Relaxed structures: Sn2GeSiO8

One point defect at a time was put into Sn2GeSiO8: Sn-on-Si antisite; Si-on-Ge antisite. The perfect cell has 48 atoms. Its lattice was held, and the atoms relaxed.

A neutral Sn-on-Si antisite in Sn2GeSiO8 (P2/m), 48-atom cell, relaxed in PBEsol (VASP):
{"group": "C2/m", "cell": {"a": 9.089, "b": 12.036, "c": 10.087, "beta": 115.51}, "sites": [["Ge", "4f", 0.25, 0.25, 0.5], ["Ge", "4i", 0.2466, 0, 0.495], ["O", "4i", 0.0762, 0.5, 0.8661], ["O", "4i", 0.0776, 0, 0.8468], ["O", "4i", 0.1786, 0, 0.6437], ["O", "4i", 0.1868, 0.5, 0.6583], ["O", "8j", 0.0658, 0.2498, 0.8572], ["O", "8j", 0.1104, 0.1261, 0.4063], ["O", "8j", 0.1123, 0.3766, 0.4096], ["O", "8j", 0.1302, 0.3769, 0.088], ["O", "8j", 0.1401, 0.1419, 0.0899], ["O", "8j", 0.1742, 0.252, 0.6437], ["Si", "2b", 0, 0.5, 0], ["Si", "4g", 0, 0.2554, 0], ["Sn", "2a", 0, 0, 0], ["Sn", "8j", 0.122, 0.3742, 0.7547], ["Sn", "8j", 0.1311, 0.1271, 0.7506]]}
